Relaxed structures: WSSe

One point defect at a time was put into WSSe: S vacancy; Se-on-S antisite; W vacancy. The perfect cell has 24 atoms. Its lattice was held, and the atoms relaxed.

A neutral S vacancy in WSSe (P-3m1), 24-atom cell, relaxed in PBE+D3(BJ) (VASP):
{"group": "P3m1", "cell": {"a": 6.432, "c": 12.469}, "sites": [["S", "1c", "2/3", "1/3", 0.1159], ["S", "3d", 0.1664, 0.3328, 0.1159], ["S", "3d", 0.5005, 0.0011, 0.8832], ["Se", "1a", 0, 0, 0.6205], ["Se", "1c", "2/3", "1/3", 0.3774], ["Se", "3d", 0.0049, 0.5025, 0.6243], ["Se", "3d", 0.1668, 0.3336, 0.3775], ["W", "1a", 0, 0, 0.2397], ["W", "1c", "2/3", "1/3", 0.7611], ["W", "3d", 0.0001, 0.5, 0.2394], ["W", "3d", 0.1617, 0.3234, 0.7603]]}

A neutral Se-on-S antisite in WSSe (P-3m1), 24-atom cell, relaxed in PBE+D3(BJ) (VASP):
{"group": "P3m1", "cell": {"a": 6.432, "c": 12.469}, "sites": [["S", "1c", "2/3", "1/3", 0.1176], ["S", "3d", 0.167, 0.3341, 0.1179], ["S", "3d", 0.5001, 0.0001, 0.881], ["Se", "1a", 0, 0, 0.6215], ["Se", "1a", 0, 0, 0.8942], ["Se", "1c", "2/3", "1/3", 0.3793], ["Se", "3d", 0.1666, 0.3331, 0.3793], ["Se", "3d", 0.5003, 0.0005, 0.6192], ["W", "1a", 0, 0, 0.2412], ["W", "1c", "2/3", "1/3", 0.7575], ["W", "3d", 0.1681, 0.3362, 0.7574], ["W", "3d", 0.5001, 0.0002, 0.2414]]}

A neutral W vacancy in WSSe (P-3m1), 24-atom cell, spin-polarized, relaxed in PBE+D3(BJ) (VASP):
{"group": "P3m1", "cell": {"a": 6.432, "c": 12.469}, "sites": [["S", "1a", 0, 0, 0.1155], ["S", "1b", "1/3", "2/3", 0.8843], ["S", "3d", 0.3233, 0.1616, 0.88], ["S", "3d", 0.5005, 0.001, 0.1149], ["Se", "1a", 0, 0, 0.3769], ["Se", "1b", "1/3", "2/3", 0.6315], ["Se", "3d", 0.0009, 0.5005, 0.3768], ["Se", "3d", 0.3354, 0.1677, 0.6213], ["W", "1b", "1/3", "2/3", 0.2379], ["W", "3d", 0.3335, 0.1667, 0.2388], ["W", "3d", 0.5061, 0.0123, 0.7663]]}
